Relaxed structures from a DFT study of C on O's site in BeO (P63mc)

They can include metastable forms and reference structures, such as a clean host or a free molecule. Learned potentials proposed many of the starting structures, and made any amorphous part.

A periodic cell (Be112CO111, charge +3, net moment 1 μB), relaxed in r2SCAN:
224
Lattice="-1.3454 11.6517 -4.3705 -9.4179 6.991 4.3705 9.4179 -2.3303 8.741" pbc="T T T"
O -1.349 8.543 -2.717
O -2.685 10.883 -2.713
O -0.01 10.861 -2.718
O -4.028 13.204 -2.711
Be -1.361 10.06 -2.168
Be -3.004 12.247 -2.059
O -0.02 3.138 -0.626
O -1.349 5.438 -0.533
O -2.693 7.764 -0.534
O -0.001 7.76 -0.529
O -4.03 10.097 -0.542
O -1.344 10.091 -0.525
O 1.341 10.089 -0.527
O -5.377 12.431 -0.542
O -2.687 12.43 -0.547
O -6.73 14.757 -0.536
Be 0.063 1.588 -0.253
Be -1.367 3.896 -0.038
Be -2.703 6.215 -0.005
Be -0.011 6.216 -0.018
Be -4.037 8.535 -0.004
Be -1.353 8.526 0.003
Be 1.344 8.525 0.007
Be -2.689 10.84 0.03
Be 2.691 10.839 0.032
Be -5.381 10.874 -0.01
Be -6.735 13.208 -0.007
Be -4.066 13.223 0.03
Be -1.359 13.195 0.036
Be -8.076 15.524 -0.007
Be -5.402 15.536 0.003
Be -9.418 17.839 -0.04
Be -0.004 10.817 0.063
C 1.06 2.166 1.43
O 1.276 3.584 1.572
O -5.384 6.209 1.648
O -6.72 8.54 1.628
O -4.038 8.544 1.648
O -8.071 10.882 1.628
O -5.376 10.877 1.637
O -9.422 13.205 1.645
O -6.727 13.202 1.647
O -1.352 13.199 1.65
O -4.041 3.879 1.654
O -1.363 3.879 1.653
O -2.699 6.217 1.654
O -0.003 6.209 1.659
O 2.684 6.209 1.656
O -1.355 8.546 1.653
O 1.345 8.54 1.66
O 4.044 8.548 1.655
O -2.693 10.873 1.655
O -0.003 10.864 1.672
O 2.693 10.871 1.656
O -4.038 13.201 1.655
O -8.073 15.526 1.654
O -5.385 15.525 1.655
Be -5.371 7.755 2.146
Be -6.717 10.103 2.11
Be -8.076 12.443 2.146
Be -2.733 3.111 2.204
Be -4.049 5.434 2.183
Be -1.384 5.479 2.198
Be 4.058 5.46 2.198
Be -2.701 7.773 2.187
Be -0.024 7.814 2.193
Be 2.714 7.813 2.193
Be -4.04 10.095 2.18
Be -1.355 10.097 2.204
Be 1.349 10.099 2.206
Be 4.046 10.102 2.192
Be -5.386 12.426 2.181
Be -2.697 12.423 2.2
Be -0.002 12.423 2.204
Be -9.424 14.749 2.183
Be -6.727 14.745 2.187
Be -4.043 14.748 2.204
Be -8.056 17.032 2.198
Be 2.812 3.177 2.287
Be 1.343 5.761 2.296
Be 1.472 0.542 2.373
Be -0.139 3.331 2.373
O -8.054 7.734 3.744
O 4.032 0.77 3.828
O -2.696 3.11 3.846
O 2.69 3.105 3.843
O 5.378 3.107 3.838
O -6.728 5.434 3.837
O -4.044 5.439 3.841
O -1.355 5.436 3.841
O 1.342 5.437 3.827
O 4.039 5.435 3.838
O -5.385 7.766 3.834
O -2.699 7.769 3.841
O -0.003 7.765 3.834
O 2.698 7.767 3.837
O 5.395 7.779 3.841
O -6.73 10.096 3.785
O -4.045 10.095 3.837
O -1.352 10.097 3.84
O 1.35 10.096 3.839
O 4.054 10.102 3.841
O -8.074 12.426 3.835
O -5.386 12.422 3.839
O -2.696 12.425 3.838
O -0.002 12.426 3.835
O -6.729 14.752 3.843
O -4.039 14.754 3.843
O 1.348 0.752 3.879
O -0.018 3.119 3.88
Be -6.723 8.53 4.154
Be -8.082 10.885 4.154
Be -5.374 10.88 4.342
Be 2.708 1.549 4.419
Be 5.405 1.569 4.395
Be -1.396 3.906 4.43
Be 1.353 3.899 4.417
Be 4.067 3.9 4.403
Be -5.387 6.202 4.354
Be -2.708 6.222 4.374
Be -0.029 6.231 4.398
Be 2.72 6.229 4.394
Be 5.397 6.219 4.367
Be -4.034 8.548 4.354
Be 6.743 8.547 4.357
Be -1.35 8.552 4.372
Be 1.347 8.552 4.376
Be 4.048 8.551 4.371
Be -2.69 10.877 4.372
Be -0.001 10.875 4.373
Be 2.692 10.877 4.368
Be -6.721 13.206 4.355
Be -4.032 13.204 4.373
Be -1.346 13.201 4.372
Be 1.343 13.201 4.371
Be -5.377 15.526 4.376
Be -2.69 15.532 4.369
O -7.023 8.636 5.943
O 6.732 -0.777 6.024
O 2.694 1.547 6.024
O 5.38 1.549 6.021
O -1.358 3.883 6.04
O 1.346 3.88 6.023
O 4.038 3.877 6.023
O 6.725 3.881 6.018
O -5.387 6.211 6.031
O -2.697 6.213 6.026
O -0.003 6.212 6.022
O 2.693 6.211 6.019
O 5.382 6.204 6.017
O -4.05 8.54 6.025
O -1.344 8.547 6.019
O 1.348 8.545 6.018
O 4.042 8.546 6.024
O -5.391 10.871 6.02
O -2.7 10.874 6.02
O -0.005 10.88 6.016
O 2.684 10.88 6.016
O -4.04 13.206 6.024
O -1.35 13.203 6.018
O 1.342 13.203 6.017
O -2.687 15.538 6.024
Be 6.726 0.777 6.549
Be 8.067 3.111 6.541
Be 1.333 10.104 6.548
Be -1.344 14.749 6.542
Be 4.043 0.772 6.571
Be -0.007 3.103 6.569
Be 2.698 3.103 6.569
Be 5.387 3.104 6.563
Be -4.008 5.391 6.564
Be -1.345 5.436 6.569
Be 1.346 5.439 6.561
Be 4.037 5.427 6.559
Be 6.726 5.425 6.556
Be 5.35 7.719 6.555
Be -2.644 7.763 6.557
Be 0.007 7.774 6.552
Be 2.685 7.768 6.552
Be -4.007 10.105 6.569
Be -1.341 10.108 6.55
Be 3.975 10.095 6.555
Be -2.685 12.431 6.557
Be -0.003 12.429 6.553
Be 2.675 12.432 6.555
Be -4.025 14.762 6.558
Be -5.102 7.6 6.669
O 8.119 -1.527 8.234
O 4.037 0.774 8.207
O 6.728 0.778 8.208
O -0.005 3.102 8.2
O 2.693 3.102 8.199
O 5.381 3.102 8.206
O -4.04 5.433 8.209
O -1.35 5.436 8.206
O 1.346 5.433 8.199
O 4.039 5.433 8.2
O -2.699 7.768 8.199
O -0.002 7.768 8.198
O 2.695 7.768 8.197
O -1.349 10.101 8.196
O 1.346 10.101 8.197
O -2.69 12.43 8.206
O -0.001 12.429 8.205
O -1.342 14.758 8.206
Be 6.737 -0.768 8.73
Be 5.372 1.555 8.741
Be 1.345 3.869 8.722
Be 4.035 3.877 8.735
Be -2.687 6.212 8.742
Be -0.002 6.212 8.715
Be 2.696 6.211 8.714
Be -1.347 8.554 8.721
Be 1.347 8.552 8.711
Be -2.68 10.881 8.74
Be -0.003 10.876 8.728
Be -1.343 13.196 8.736
O 1.346 3.865 10.364
O 0 6.212 10.371
O -1.361 8.552 10.366
Be 1.352 5.407 10.828
Be -0.019 7.785 10.829
Be 2.689 3.095 10.911
Be -1.346 5.433 10.897

A periodic cell (Be52CO51, charge +6), relaxed in HSE06:
104
Lattice="6.7271 6.991 0 -2.6908 9.3213 0 4.0363 2.3303 8.741" pbc="T T T"
Be 5.377 6.089 0.015
Be -1.38 8.52 0.046
Be 1.339 8.524 0.048
Be 3.936 8.507 0
Be 2.661 10.835 0.046
Be 2.696 6.153 0.059
Be 0.011 10.803 0.052
Be 1.361 13.146 0.059
Be 3.996 13.154 0.083
Be -0.415 4.533 0.736
O -0.047 6.016 1.621
Be 5.319 7.732 1.612
O 4 3.832 1.714
O 2.644 6.119 1.716
O 5.366 6.185 1.705
O -1.373 8.517 1.701
O 1.329 8.469 1.699
O 3.984 8.491 1.682
O 0.007 10.812 1.707
O 2.723 10.818 1.699
O 4.026 13.155 1.725
O 1.087 3.698 1.794
O 6.707 8.675 1.803
O 5.574 10.668 1.863
Be 4.014 5.381 2.242
Be 2.654 7.69 2.232
Be -0.02 7.794 2.236
Be 1.366 10.03 2.229
Be 2.672 12.368 2.242
Be 4.012 14.739 2.24
Be 2.769 2.973 2.272
Be 1.334 5.434 2.312
Be -1.262 10.019 2.267
Be 3.968 9.99 2.252
C 6.706 9.98 2.31
Be 5.307 12.553 2.388
O 6.72 9.977 3.715
O 2.677 3.034 3.888
O 1.336 5.394 3.913
O 4.016 5.387 3.924
O -0.029 7.696 3.855
O 2.681 7.705 3.907
O 8.09 7.702 3.886
O 1.354 10.031 3.887
O 4.023 10.034 3.883
O 2.672 12.389 3.894
O 5.366 12.376 3.92
O 4.021 14.708 3.889
Be 4.013 3.784 4.426
Be 1.443 3.891 4.429
Be 2.681 6.176 4.428
Be 1.273 8.488 4.416
Be 2.64 10.869 4.431
Be 5.374 15.461 4.442
Be 5.381 5.793 4.529
Be 7.076 8.622 4.536
Be 3.682 8.688 4.548
Be 0.06 10.798 4.451
Be 5.287 10.859 4.451
Be 4.019 13.124 4.455
Be 6.698 13.176 4.452
O 5.381 6.162 6.048
O 6.705 8.491 6.016
O 5.376 10.822 6.043
O 8.035 10.773 6.027
O 4.007 3.828 6.092
O 1.336 8.495 6.07
O 4.017 8.506 6.061
O 9.405 8.495 6.092
O 2.675 10.829 6.067
O 4.007 13.155 6.075
O 6.678 13.164 6.056
O 5.384 15.483 6.069
O 2.658 6.157 6.196
Be 4.074 5.354 6.506
Be 5.374 7.726 6.541
Be 7.892 12.291 6.522
Be 8.087 7.683 6.63
Be 2.662 7.794 6.55
Be 1.338 10.05 6.618
Be 6.677 10.037 6.618
Be 9.397 10.024 6.604
Be 4.023 10.116 6.603
Be 2.685 12.366 6.611
Be 5.348 12.387 6.615
Be 4.097 14.68 6.6
Be 6.716 14.71 6.622
Be 2.556 6.087 7.873
O 6.748 5.369 8.248
O 4.013 5.466 8.249
O 5.352 7.695 8.241
O 6.69 10.016 8.244
O 4.019 10.104 8.235
O 7.986 12.33 8.164
O 2.731 7.642 8.313
O 8.055 7.708 8.261
O 2.663 12.411 8.273
O 5.37 12.379 8.255
O 6.737 14.706 8.267
O 8.076 17.016 8.267
O 9.417 10.074 8.385
Be 5.468 6.135 8.547
Be 4.06 3.886 8.663
Be 4.1 8.648 8.686

A periodic cell (Be52CO51, charge +5, net moment 1 μB), relaxed in HSE06:
104
Lattice="6.7271 6.991 0 -2.6908 9.3213 0 4.0363 2.3303 8.741" pbc="T T T"
O 1.367 3.86 1.643
O 4.05 3.875 1.633
O 0.016 6.195 1.631
O 2.712 6.212 1.645
O 5.399 6.21 1.628
O -1.335 8.521 1.605
O 1.333 8.546 1.627
O 0.031 10.876 1.607
O 2.711 10.871 1.62
O 5.394 10.869 1.631
O 4.042 13.207 1.613
O 4.053 8.546 1.65
Be 2.639 7.757 2.129
Be -0.999 9.9 2.137
Be 1.405 10.096 2.142
Be 4.03 10.112 2.122
Be 2.703 12.429 2.142
Be 5.369 12.477 2.123
Be 4.044 14.733 2.143
Be 2.736 3.107 2.159
Be 4.032 5.393 2.156
Be 1.382 5.459 2.157
Be 5.097 7.585 2.19
Be 0.026 7.716 2.152
Be 6.741 10.438 2.188
C 6.842 8.484 3.434
O 7.986 7.83 3.705
O 5.665 7.859 3.729
O 6.786 9.816 3.724
O 2.737 3.121 3.825
O 1.347 5.392 3.813
O 4.079 5.476 3.824
O -0.025 7.769 3.806
O 2.648 7.753 3.788
O 1.309 10.099 3.805
O 4.003 10.109 3.802
O 2.699 12.437 3.819
O 5.391 12.443 3.785
O 4.048 14.742 3.806
Be 2.612 10.92 4.343
Be 4.028 13.215 4.338
Be 1.497 3.916 4.412
Be 4.078 3.906 4.357
Be 5.44 6.096 4.409
Be 2.699 6.203 4.351
Be 1.278 8.543 4.352
Be 3.687 8.684 4.377
Be 0.082 10.954 4.396
Be 5.108 11.074 4.367
Be 6.753 13.194 4.356
Be 5.364 15.399 4.407
Be 5.597 9.179 5.309
O 4.163 8.571 5.893
O 5.419 10.736 5.893
O 4.059 3.878 6.048
O 2.708 6.219 5.988
O 5.414 6.193 6.004
O 1.371 8.538 5.983
O 9.411 8.533 5.984
O 2.7 10.858 5.98
O 8.098 10.867 6.004
O 4.077 13.174 5.981
O 6.748 13.192 5.988
O 5.391 15.532 5.989
O 6.698 8.557 6.134
Be 2.691 3.074 6.517
Be 4.043 5.463 6.507
Be 1.343 10.078 6.542
Be 2.747 12.402 6.497
Be 8.09 12.438 6.549
Be 6.747 14.754 6.547
Be 2.637 7.718 6.562
Be 8.085 7.747 6.552
Be 3.982 10.12 6.596
Be 5.427 12.491 6.557
Be 4.074 14.729 6.557
Be 5.447 7.633 6.68
Be 6.863 10.113 6.673
Be 4.06 3.871 8.199
O 4.056 5.427 8.184
O 6.747 5.422 8.181
O 5.391 7.731 8.239
O 2.715 7.76 8.166
O 8.092 7.758 8.188
O 4.053 10.083 8.174
O 6.758 10.109 8.238
O 9.436 10.089 8.185
O 2.717 12.414 8.17
O 5.401 12.409 8.158
O 8.098 12.423 8.188
O 6.741 14.749 8.174
O 8.082 17.082 8.172
Be 5.414 6.177 8.729
Be 4.048 8.527 8.725
Be 6.757 8.527 8.736
Be 9.434 8.519 8.695
Be 2.689 10.85 8.686
Be 5.392 10.876 8.722
Be 8.101 10.891 8.722
Be 4.069 13.204 8.682
Be 6.747 13.206 8.703
Be 9.429 13.201 8.688
Be 5.406 15.526 8.715
Be 8.075 15.528 8.699

A periodic cell (Be52CO51, charge +4), relaxed in HSE06:
104
Lattice="6.7271 6.991 0 -2.6908 9.3213 0 4.0363 2.3303 8.741" pbc="T T T"
Be 5.193 10.992 0.076
C 0.493 2.974 1.183
O 1.443 3.812 1.447
O 0.018 6.195 1.641
O 1.356 8.541 1.638
O -1.334 8.562 1.639
O 0.01 10.862 1.629
O 2.668 10.887 1.637
O 4.052 3.874 1.659
O 2.712 6.21 1.661
O 5.375 6.207 1.66
O 4.075 8.565 1.652
O 5.256 10.935 1.697
O 4.05 13.234 1.652
Be 2.841 3.02 2.23
Be 4.032 5.389 2.181
Be 1.353 5.609 2.231
Be 0.025 7.749 2.172
Be 2.662 7.785 2.176
Be 1.387 10.078 2.175
Be 3.914 10.118 2.212
Be 2.729 12.436 2.178
Be 5.368 12.493 2.228
Be 4.057 14.766 2.186
Be 5.059 7.562 2.295
Be -1.036 9.924 2.295
Be 6.167 9.985 2.512
O 2.705 3.105 3.83
O 1.356 5.428 3.801
O 0.027 7.763 3.812
O 2.715 7.775 3.81
O 5.413 7.788 3.789
O 8.094 7.774 3.808
O 1.357 10.098 3.816
O 4.052 10.101 3.832
O 2.704 12.428 3.841
O 5.398 12.435 3.847
O 4.071 14.767 3.823
O 4.062 5.427 3.936
O 6.695 10.098 3.903
Be 4.063 3.831 4.307
Be 5.481 6.228 4.348
Be 2.652 6.253 4.341
Be 1.35 3.894 4.37
Be 6.773 8.533 4.408
Be 1.358 8.55 4.373
Be 4.027 8.571 4.392
Be 0.032 10.861 4.389
Be 2.694 10.866 4.372
Be 4.066 13.211 4.358
Be 6.73 13.215 4.386
Be 5.424 15.512 4.376
Be 5.348 10.925 4.464
Be 4.063 5.48 5.972
O 2.706 6.226 5.996
O 5.43 6.231 6.009
O 1.382 8.546 6.013
O 4.06 8.543 6.006
O 6.764 8.542 6.01
O 9.439 8.541 6.007
O 2.716 10.864 6.001
O 8.082 10.883 5.999
O 4.082 13.204 5.987
O 6.764 13.207 6.018
O 5.429 15.538 5.996
O 5.391 10.878 6.053
O 4.062 3.91 6.188
Be 2.714 7.781 6.547
Be 5.41 7.818 6.514
Be 9.34 10.05 6.515
Be 1.372 10.089 6.548
Be 2.827 12.371 6.498
Be 8.089 12.431 6.542
Be 4.125 14.737 6.493
Be 6.774 14.761 6.545
Be 8.104 7.752 6.552
Be 4.054 10.089 6.566
Be 6.739 10.102 6.557
Be 5.429 12.432 6.554
Be 4.078 3.787 7.983
O 6.831 5.42 8.137
O 2.728 7.751 8.21
O 5.429 7.811 8.158
O 8.103 7.764 8.208
O 4.057 10.086 8.208
O 6.769 10.109 8.209
O 9.432 10.091 8.183
O 2.757 12.404 8.156
O 5.416 12.421 8.195
O 8.111 12.429 8.203
O 6.782 14.758 8.203
O 8.099 17.101 8.203
Be 5.651 6.337 8.473
O 4.233 5.334 8.64
Be 9.447 8.532 8.72
Be 4.06 8.554 8.722
Be 6.783 8.579 8.716
Be 2.72 10.861 8.717
Be 5.405 10.87 8.716
Be 8.098 10.883 8.718
Be 4.096 13.183 8.688
Be 6.723 13.212 8.717
Be 5.467 15.534 8.714
Be 8.093 15.565 8.734

A periodic cell (Be52CO51, charge +3, net moment 1 μB), relaxed in HSE06:
104
Lattice="6.7271 6.991 0 -2.6908 9.3213 0 4.0363 2.3303 8.741" pbc="T T T"
O 0.003 2.677 0.017
Be 0.004 6.207 0.021
Be 2.711 6.233 0.007
Be 2.659 10.869 0.006
Be 1.372 13.187 0.013
Be 4.017 13.225 0.005
Be 1.578 4.011 0.133
Be 5.146 11.012 0.13
C 6.715 9.078 1.105
O -1.347 8.551 1.641
O 4.068 8.566 1.634
O -0.035 10.888 1.645
O 4.033 3.882 1.684
O 1.393 3.972 1.718
O 0.004 6.229 1.668
O 2.716 6.239 1.677
O 5.368 6.218 1.664
O 1.344 8.554 1.651
O 2.692 10.88 1.658
O 5.335 10.97 1.71
O 4.024 13.234 1.657
Be 2.704 3.111 2.232
Be 4.023 5.414 2.195
Be 1.365 5.524 2.23
Be 0.019 7.756 2.196
Be 2.667 7.792 2.188
Be 1.377 10.094 2.185
Be 4.019 10.118 2.233
Be 2.701 12.43 2.193
Be 5.359 12.519 2.234
Be 4.037 14.768 2.191
Be 5.151 7.641 2.265
Be -1.112 9.949 2.275
Be 6.72 10.422 2.336
O -0.001 7.777 3.84
O 2.697 7.782 3.829
O 5.389 7.774 3.808
O 8.062 7.768 3.811
O 1.336 10.095 3.821
O 4.039 10.094 3.85
O 4.048 14.765 3.83
O 2.69 3.1 3.873
O 1.341 5.46 3.855
O 6.724 10.126 3.862
O 2.697 12.421 3.857
O 5.384 12.445 3.858
O 4.042 5.42 3.955
Be 4.046 3.818 4.298
Be 1.342 3.912 4.395
Be 5.454 6.234 4.355
Be 2.638 6.26 4.354
Be 1.339 8.549 4.38
Be 4.027 8.558 4.394
Be 6.73 8.559 4.373
Be 2.687 10.846 4.363
Be 0.004 10.852 4.376
Be 5.357 10.896 4.412
Be 4.053 13.215 4.371
Be 6.718 13.223 4.4
Be 5.388 15.518 4.396
Be 4.038 5.451 5.971
O 2.687 6.211 6.02
O 5.397 6.208 6.014
O 1.353 8.526 6.027
O 4.043 8.519 6.029
O 6.719 8.534 6.018
O 9.401 8.5 5.997
O 2.695 10.83 5.994
O 5.367 10.87 6.038
O 8.043 10.88 6.015
O 4.064 13.207 6.009
O 6.738 13.204 6.04
O 5.376 15.521 6.032
O 4.035 3.866 6.183
Be 9.272 10.004 6.482
Be 1.344 10.067 6.545
Be 2.835 12.332 6.477
Be 8.053 7.736 6.56
Be 2.695 7.766 6.564
Be 5.381 7.763 6.563
Be 4.042 10.065 6.564
Be 6.696 10.088 6.558
Be 5.407 12.421 6.562
Be 8.066 12.428 6.564
Be 4.048 14.745 6.561
Be 6.733 14.752 6.565
Be 4.037 3.63 7.867
O 9.353 10.004 8.116
O 2.756 12.335 8.112
O 6.714 5.422 8.228
O 2.695 7.747 8.225
O 5.384 7.74 8.227
O 8.056 7.734 8.221
O 4.042 10.061 8.212
O 6.72 10.091 8.21
O 5.382 12.421 8.213
O 8.087 12.422 8.225
O 6.731 14.747 8.224
O 8.067 17.08 8.203
Be 9.401 8.499 8.726
Be 2.704 10.827 8.722
Be 5.373 10.864 8.736
Be 8.06 10.856 8.714
Be 4.041 13.176 8.722

A periodic cell (Be52CO51, charge +2), relaxed in HSE06:
104
Lattice="6.7271 6.991 0 -2.6908 9.3213 0 4.0363 2.3303 8.741" pbc="T T T"
O -0.001 2.803 0.023
Be 0.005 6.196 0.017
Be 2.677 10.866 0.001
Be 1.352 13.179 0.004
Be 4.026 13.203 0.001
Be 1.477 3.949 0.122
Be 5.25 10.946 0.124
C 6.723 9.082 1.177
O 5.37 6.216 1.644
O -1.344 8.544 1.637
O 1.346 8.557 1.646
O 4.078 8.57 1.629
O -0.044 10.89 1.633
O 4.021 13.24 1.65
O 4.034 3.882 1.663
O 1.41 4 1.723
O 0.005 6.234 1.666
O 2.716 6.252 1.659
O 2.685 10.879 1.652
O 5.317 10.996 1.723
Be 2.696 3.128 2.22
Be 4.021 5.418 2.19
Be 1.369 5.521 2.225
Be 5.187 7.653 2.238
Be 0.019 7.76 2.192
Be 2.675 7.793 2.181
Be -1.153 9.97 2.246
Be 1.369 10.1 2.181
Be 4.027 10.135 2.223
Be 2.696 12.434 2.184
Be 5.357 12.515 2.229
Be 4.032 14.765 2.183
Be 6.722 10.361 2.307
O 2.687 3.102 3.848
O -0.001 7.781 3.837
O 2.699 7.786 3.825
O 5.391 7.779 3.797
O 8.056 7.772 3.8
O 1.337 10.099 3.817
O 4.037 10.1 3.846
O 2.699 12.423 3.832
O 4.041 14.767 3.826
O 4.04 5.437 3.878
O 1.345 5.468 3.858
O 6.724 10.139 3.874
O 5.384 12.456 3.862
Be 4.044 3.834 4.328
Be 2.662 6.25 4.344
Be 5.425 6.226 4.339
Be 1.348 3.91 4.393
Be 1.342 8.552 4.375
Be 4.029 8.564 4.383
Be 6.728 8.572 4.362
Be 0.002 10.867 4.367
Be 2.687 10.862 4.363
Be 5.365 10.902 4.404
Be 4.042 13.212 4.373
Be 6.723 13.224 4.399
Be 5.381 15.523 4.384
O 4.037 3.854 6.016
O 2.702 6.203 6.02
O 5.382 6.202 6.008
O 1.355 8.524 6.023
O 4.043 8.522 6.021
O 6.718 8.531 6.01
O 9.406 8.51 5.994
O 2.689 10.842 5.997
O 5.373 10.873 6.036
O 8.067 10.878 6.022
O 4.041 13.206 6.014
O 6.737 13.202 6.041
O 5.372 15.521 6.023
Be 4.039 5.414 6.086
Be 2.645 3.059 6.493
Be 8.059 7.746 6.548
Be 1.344 10.073 6.537
Be 4.039 10.078 6.55
Be 6.716 10.09 6.548
Be 2.736 12.379 6.49
Be 2.7 7.76 6.564
Be 5.379 7.76 6.561
Be 5.389 12.424 6.556
Be 8.074 12.422 6.565
Be 4.038 14.742 6.56
Be 6.73 14.751 6.56
O 9.356 9.995 8.123
O 2.753 12.325 8.121
O 6.702 5.417 8.222
O 2.702 7.732 8.222
O 5.374 7.728 8.221
O 8.049 7.727 8.207
O 4.05 10.054 8.202
O 6.721 10.086 8.202
O 5.387 12.419 8.208
O 8.096 12.418 8.224
O 6.727 14.744 8.214
O 8.071 17.068 8.197
Be 4.036 3.534 8.476
Be 6.733 8.547 8.74
Be 9.387 8.476 8.714
Be 2.719 10.806 8.715
Be 5.38 10.863 8.729
Be 8.065 10.854 8.707
Be 4.04 13.175 8.712

A periodic cell (Be52CO51, charge +1, net moment 3 μB), relaxed in HSE06:
104
Lattice="6.7271 6.991 0 -2.6908 9.3213 0 4.0363 2.3303 8.741" pbc="T T T"
O 1.354 3.905 1.65
O 4.032 3.877 1.65
O 0.004 6.214 1.649
O 2.694 6.221 1.65
O 5.365 6.203 1.65
O 1.342 8.547 1.649
O 4.018 8.543 1.649
C 6.729 8.548 1.629
O 2.706 10.878 1.65
O 5.38 10.901 1.65
O 4.032 13.219 1.65
O -1.331 8.533 1.65
O 0.023 10.87 1.651
Be 2.697 3.107 2.192
Be 4.016 5.41 2.187
Be 1.359 5.468 2.187
Be 0.018 7.746 2.189
Be 2.661 7.769 2.188
Be 1.385 10.097 2.186
Be 4.04 10.105 2.193
Be 2.693 12.431 2.185
Be 5.368 12.466 2.187
Be 4.034 14.76 2.192
Be 5.184 7.657 2.264
Be -1.146 9.986 2.265
Be 6.729 10.331 2.264
O 2.692 3.107 3.839
O 1.348 5.443 3.832
O 4.035 5.436 3.836
O 0.002 7.768 3.836
O 2.689 7.772 3.833
O 5.365 7.762 3.844
O 8.09 7.759 3.845
O 1.351 10.099 3.832
O 4.041 10.1 3.836
O 6.728 10.12 3.845
O 2.693 12.431 3.836
O 5.383 12.434 3.833
O 4.037 14.764 3.835
Be 1.36 3.899 4.382
Be 4.041 3.884 4.365
Be 2.689 6.222 4.369
Be 5.385 6.2 4.382
Be 1.345 8.547 4.376
Be 6.728 8.547 4.364
Be 4.02 8.557 4.389
Be 0.019 10.881 4.382
Be 2.694 10.876 4.366
Be 5.367 10.89 4.389
Be 4.039 13.209 4.366
Be 6.729 13.208 4.376
Be 5.384 15.517 4.39
O 4.038 3.887 6.026
O 2.689 6.222 6.013
O 5.387 6.218 6.016
O 1.345 8.549 6.022
O 4.035 8.549 6.024
O 6.729 8.548 6.007
O 9.42 8.543 6.016
O 2.693 10.873 6.012
O 5.38 10.88 6.024
O 8.072 10.881 6.016
O 4.043 13.209 6.012
O 6.73 13.208 6.022
O 5.382 15.534 6.025
Be 2.674 3.099 6.517
Be 4.036 5.463 6.515
Be 2.714 12.419 6.513
Be 2.688 7.775 6.556
Be 5.384 7.774 6.551
Be 8.071 7.766 6.552
Be 1.349 10.097 6.553
Be 4.037 10.1 6.556
Be 6.724 10.101 6.55
Be 5.388 12.433 6.556
Be 8.073 12.436 6.554
Be 4.04 14.758 6.556
Be 6.73 14.76 6.559
O 6.725 5.436 8.209
O 4.038 5.453 8.176
O 2.691 7.771 8.206
O 5.385 7.771 8.201
O 8.072 7.769 8.203
O 4.037 10.1 8.205
O 6.728 10.099 8.201
O 9.408 10.094 8.177
O 2.705 12.424 8.176
O 5.386 12.431 8.206
O 8.078 12.429 8.207
O 6.729 14.761 8.209
O 8.073 17.095 8.207
Be 4.039 3.886 8.445
Be 5.389 6.224 8.727
Be 4.038 8.547 8.733
Be 6.728 8.548 8.733
Be 9.415 8.538 8.727
Be 2.694 10.869 8.728
Be 5.383 10.877 8.733
Be 8.064 10.88 8.727
Be 4.047 13.208 8.729
Be 6.731 13.209 8.737
Be 9.413 13.216 8.728
Be 5.383 15.535 8.735
Be 8.071 15.539 8.737

A periodic cell (Be52CO51, net moment 2 μB), relaxed in HSE06:
104
Lattice="6.7271 6.991 0 -2.6908 9.3213 0 4.0363 2.3303 8.741" pbc="T T T"
Be 1.349 8.55 0
Be 4.052 8.545 0.005
Be -1.345 8.557 -0.001
Be -0.015 10.868 0.008
Be 2.691 10.875 0.001
Be 4.034 13.215 0
O 1.36 3.92 1.635
O 4.025 3.865 1.65
O 0.007 6.211 1.646
O 2.698 6.216 1.65
C 6.73 8.517 1.6
O 5.367 10.914 1.635
O 4.028 13.203 1.65
O 5.366 6.172 1.655
O -1.328 8.502 1.657
O 1.352 8.538 1.654
O 4.048 8.534 1.663
O -0.009 10.854 1.666
O 2.693 10.868 1.652
Be 2.678 3.091 2.183
Be 4.026 5.411 2.185
Be 1.356 5.458 2.183
Be 0.014 7.748 2.188
Be 2.694 7.766 2.187
Be 1.354 10.09 2.187
Be 4.047 10.093 2.185
Be 6.726 10.242 2.165
Be 2.687 12.421 2.184
Be 5.373 12.452 2.183
Be 4.036 14.747 2.19
Be 5.327 7.663 2.279
Be -1.291 9.99 2.283
O 2.684 3.097 3.834
O 1.347 5.437 3.832
O 4.031 5.425 3.837
O 0.006 7.759 3.842
O 2.688 7.771 3.836
O 1.351 10.093 3.836
O 4.043 10.095 3.836
O 6.727 10.105 3.815
O 2.692 12.423 3.835
O 5.383 12.43 3.834
O 4.038 14.756 3.842
O 5.359 7.746 3.885
O 8.098 7.74 3.89
Be 1.346 3.884 4.366
Be 4.032 3.874 4.362
Be 2.688 6.218 4.363
Be 5.38 6.197 4.385
Be 1.345 8.544 4.377
Be 4.027 8.545 4.387
Be 6.729 8.538 4.351
Be 0.013 10.869 4.387
Be 2.694 10.87 4.367
Be 5.381 10.876 4.371
Be 4.037 13.202 4.369
Be 6.729 13.201 4.374
Be 5.388 15.514 4.398
O 4.035 3.891 6.008
O 2.681 6.226 6.003
O 5.39 6.214 6.015
O 9.421 8.546 6.026
O 1.343 8.55 6.026
O 4.034 8.55 6.029
O 6.731 8.554 6.018
O 2.693 10.873 6.015
O 5.383 10.877 6.02
O 8.074 10.88 6.011
O 4.036 13.206 6.016
O 6.727 13.206 6.024
O 5.383 15.526 6.036
Be 2.689 3.108 6.541
Be 4.033 5.463 6.517
Be 5.389 7.774 6.548
Be 2.693 12.427 6.537
Be 2.688 7.776 6.554
Be 8.072 7.768 6.556
Be 1.346 10.105 6.56
Be 4.037 10.103 6.558
Be 6.732 10.103 6.553
Be 5.38 12.431 6.557
Be 8.072 12.43 6.552
Be 4.036 14.755 6.563
Be 6.729 14.758 6.564
O 4.034 5.51 8.133
O 6.723 5.433 8.211
O 2.686 7.786 8.2
O 5.389 7.787 8.199
O 8.072 7.769 8.207
O 4.04 10.107 8.204
O 6.732 10.108 8.206
O 9.413 10.105 8.178
O 2.694 12.434 8.176
O 5.38 12.433 8.208
O 8.074 12.431 8.205
O 6.729 14.76 8.212
O 8.074 17.099 8.21
Be 4.036 3.974 8.609
Be 5.384 6.233 8.718
Be 4.037 8.555 8.733
Be 6.732 8.556 8.736
Be 9.419 8.556 8.738
Be 9.413 13.225 8.72
Be 5.379 15.534 8.739
